Monoclinic CaPb2SnTe3S from first principles

This crystal was modelled from CaPb2SnTe4 (P2/m) by replacing 25% of the Te by S in an ordered pattern.

r2SCAN: meta-GGA DFT (VASP), gave the structure
HSE06: hybrid DFT (VASP), relaxed for itself
PBEsol: plane-wave DFT (VASP), relaxed for itself

Computing times, on virtual CPUs of a shared Intel Xeon server
Method | k-points | One run
r2SCAN (VASP) | 3×6×3 | 4.2 min on 1 CPU
PBEsol (VASP) | 3×6×3 | 1.9 min on 1 CPU
r2SCAN0 (VASP) | 2×3×2 | 4.7 min on 2 CPUs
HSE06 (VASP) | 2×4×2 | 2.4 min on 16 CPUs
One run is the wall time to compute the 8-atom cell from scratch, at fixed geometry with those k-points, plus any analysis of its bands, orbitals and charges, which differs between methods. Semilocal runs correct the energies, forces and stresses of HSE06 (VASP) for a coarse k-mesh, and a single run's time leaves them out.

Spin-orbit coupling is left out of the properties listed below, though the crystal holds Pb and Te. The formation energy's elemental references include the S8 molecule. The HSE06 k-mesh is coarse, which can put its gap about 0.05 eV off.

data_CaPb2SnTe3S
_symmetry_space_group_name_H-M 'Pm'
_symmetry_Int_Tables_number 6
_cell_length_a 7.816
_cell_length_b 4.445
_cell_length_c 7.841
_cell_angle_alpha 90
_cell_angle_beta 108.67
_cell_angle_gamma 90
loop_
_atom_site_label
_atom_site_fract_x
_atom_site_fract_y
_atom_site_fract_z
Ca1 0.9796 0 0.011
Sn1 0.5452 0.5 0.0354
S1 0.7356 0 0.2142
Te1 0.2443 0 0.747
Te2 0.2419 0.5 0.2373
Te3 0.7477 0.5 0.7553
Pb1 0.0099 0.5 0.5048
Pb2 0.4957 0 0.495

At 0 K, r2SCAN finds a vibration that is very soft or unstable. Its r2SCAN energy of mixing from CaPb2SnTe4 and CaPb2SnS4 in the P2/m structure is +35 meV/atom.

Method | Band gap (eV) | Formation energy (eV/atom) | Volume per atom (Å³) | Harmonic-mean electron mass (m_e)
r2SCAN | 0.93 | −0.815 | 32.26 | 0.313
HSE06 | 1.08 | −0.758 | 32.08 | 0.299
PBEsol | 0.51 | −0.688 | 30.68 | 0.166

In r2SCAN the gap is indirect; the valence edge is mainly Te p and Sn s; the conduction edge is mainly Sn p and Pb p. r2SCAN0 typically makes a semiconductor's gap 0.7 eV too wide. The hybrid r2SCAN0 in the program VASP disagrees on the band gap, giving 1.80 eV.